Relaxed structures: Sn4C3Ge

Hydrostatic pressure was applied to Sn4C3Ge. The atoms and the lattice relaxed at each pressure.

Sn4C3Ge (P3m1), at 2 GPa, relaxed in rev-vdW-DF2 (Quantum ESPRESSO):
{"group": "P3m1", "cell": {"a": 3.682, "c": 12.673}, "sites": [["C", "1a", 0, 0, 0.5007], ["C", "1b", "1/3", "2/3", 0.2723], ["C", "1c", "2/3", "1/3", 0.7278], ["Ge", "1a", 0, 0, 0.0102], ["Sn", "1a", 0, 0, 0.2192], ["Sn", "1a", 0, 0, 0.6739], ["Sn", "1b", "1/3", "2/3", 0.447], ["Sn", "1c", "2/3", "1/3", 0.9009]]}

Sn4C3Ge (P3m1), at 4 GPa, relaxed in rev-vdW-DF2 (Quantum ESPRESSO):
{"group": "P3m1", "cell": {"a": 3.657, "c": 12.608}, "sites": [["C", "1a", 0, 0, 0.5006], ["C", "1b", "1/3", "2/3", 0.2722], ["C", "1c", "2/3", "1/3", 0.7278], ["Ge", "1a", 0, 0, 0.0108], ["Sn", "1a", 0, 0, 0.2189], ["Sn", "1a", 0, 0, 0.6739], ["Sn", "1b", "1/3", "2/3", 0.4469], ["Sn", "1c", "2/3", "1/3", 0.9009]]}

Sn4C3Ge (P3m1), at 8 GPa, relaxed in rev-vdW-DF2 (Quantum ESPRESSO):
{"group": "P3m1", "cell": {"a": 3.609, "c": 12.502}, "sites": [["C", "1a", 0, 0, 0.5005], ["C", "1b", "1/3", "2/3", 0.2722], ["C", "1c", "2/3", "1/3", 0.7278], ["Ge", "1a", 0, 0, 0.012], ["Sn", "1a", 0, 0, 0.2185], ["Sn", "1a", 0, 0, 0.6737], ["Sn", "1b", "1/3", "2/3", 0.4465], ["Sn", "1c", "2/3", "1/3", 0.9007]]}
